CaLaIrGa (Amm2)

This crystal was built from CaLaIrZn (Amm2) by replacing Zn by Ga.

Structure relaxed by r2SCAN in our DFT code. Relaxed separately: the hybrid HSE06 (our DFT code).

Computing times, on virtual CPUs of a shared AMD EPYC server
Method | k-points | One run
r2SCAN (our DFT code) | 9×9×9 | 81 s on 1 CPU
MS1 (VASP) | 9×9×9 | not given
r2SCAN+SOC (our DFT code) | 9×9×9 | 2.4 min on 1 CPU
HSE06 (our DFT code) | 7×7×7 | 61 s on 4 CPUs
One run is the wall time to compute the 4-atom cell from scratch, at fixed geometry with those k-points, plus any analysis of its bands, orbitals and charges, which differs between methods.

The plasma energy is the unscreened one, from the bands' slopes on the Fermi surface, which was sampled on a fine grid of its own, and not on the k-mesh. It is not the plasmon's energy, which is shifted by transitions between bands. Among metals that have been measured, Drude fits to optical data mostly come within 10% of such values for simple and noble metals. They are up to about 40% lower for transition metals and their compounds, and lower still for strongly correlated ones. The mean over directions is a root mean square. Spin-orbit coupling can matter with Ir: in tests on metals with 5d elements, it lowered the plasma energy by 5% typically and 17% at most. The resistivity is only the part that phonons cause in a perfect, ordered crystal, by the Boltzmann equation with harmonic phonons and no thermal expansion. In tests, half of 74 compounds measured 1.1 to 2 times r2SCAN's value, or 1.2 to 2.1 times PBEsol's, in part from their defects. A quarter measured more, carbides often several times as much, and a few about a third less than was computed. Spin-orbit coupling is left out, and can matter with Ir: in tests with Ta, W, Re, Ir and Pt, leaving it out put the resistivity 4 to 36% low. The mean over directions is the inverse of the mean conductivity, and is near a polycrystal's value. HSE06 tends to make a metal's bands too wide and its moments too large, so a GGA is often nearer to measurement.

Method | Formation energy (eV/atom) | Volume per atom (Å³) | Resistivity from phonons at 300 K (mean over directions), in μΩ cm | Drude plasma energy (mean over directions), in eV
r2SCAN | −0.663 | 24.88 | 58.6 | 3.15
HSE06 | −0.626 | 25.05 | n/a | n/a

It has no band gap in r2SCAN. It has none in HSE06 either.

At 0 K, r2SCAN finds no imaginary vibration in a supercell of 108 atoms.

The crystal is orthorhombic (Amm2). Its primitive cell in POSCAR format:
CaLaIrGa
1.0
4.0104 0 0
0 2.124 5.8419
0 -2.124 5.8419
Ca Ga La Ir
1 1 1 1
Direct
0 0.0026 0.0026
0.5 0.4195 0.4195
0.5 0.7188 0.7188
0 0.2809 0.2809